Hexagonal InAlCO from first principles

The starting structure is that of ScAlCO (P6_3mc), with Sc replaced by In.

PBEsol: plane-wave DFT (VASP), gave the structure
G0W0@PBE: many-body GW (VASP), at the PBEsol geometry
MACE-MPA-0: machine-learned potential, relaxed for itself
r2SCAN: meta-GGA DFT (VASP), relaxed for itself

Computing times, on virtual CPUs of a shared server
Method | k-points | Work | Runs | Total CPU time
PBEsol (VASP) | 9×9×3 | 5 cells of 8 atoms, relaxed, some with phonons, elastic constants and permittivity | 126 | 2.3 h
r2SCAN (VASP) | 9×9×3 | 2 cells of 8 atoms, relaxed, with phonons | 30 | 86 min
HSE06 (VASP) | 5×5×1 | 5 cells of 8 atoms, fixed geometry | 5 | 34 min
G0W0@PBE (VASP) | 4×4×1 | 2 cells of 8 atoms, fixed geometry | 2 | 67 min
MACE-MPA-0 | n/a | 5 cells of 8 atoms, relaxed, some with phonons and elastic constants | 141 | 1.1 min
This crystal was computed as one of a series. A total includes any relaxation, mostly from another method's geometry, and further runs for band edges, spin states, other properties or references, whose cells and meshes can differ.

The G0W0@PBE gap is rough, as its k-mesh is coarse. The formation energy's elemental references include diamond-cubic C.

data_InAlCO
_symmetry_space_group_name_H-M 'P63mc'
_symmetry_Int_Tables_number 186
_cell_length_a 3.291
_cell_length_b 3.291
_cell_length_c 10.487
_cell_angle_alpha 90
_cell_angle_beta 90
_cell_angle_gamma 120
loop_
_atom_site_label
_atom_site_fract_x
_atom_site_fract_y
_atom_site_fract_z
C1 0.6667 0.3333 0.4463
O1 0 0 0.1909
Al1 0 0 0.019
In1 0.3333 0.6667 0.3071

Al has 3 C at 2.05 and 1 O at 1.80 Å; In has 3 C at 2.40 and 3 O at 2.26 Å.

Property | Method and value
Band gap (eV) | PBEsol gives 0.28, G0W0@PBE gives 1.07, r2SCAN gives 0.71
Formation energy (eV/atom) | PBEsol gives −0.668, MACE-MPA-0 gives −0.638
Volume per atom (Å³) | PBEsol gives 12.30, MACE-MPA-0 gives 13.03, r2SCAN gives 12.32
Bulk modulus (GPa) | PBEsol gives 165, MACE-MPA-0 gives 162
Shear modulus (GPa) | PBEsol gives 89, MACE-MPA-0 gives 66
Debye temperature from elasticity (K) | PBEsol gives 565, MACE-MPA-0 gives 495

The PBEsol gap is so narrow that the bands may be crossed or inverted.

At 0 K, PBEsol finds no imaginary vibration at the zone centre.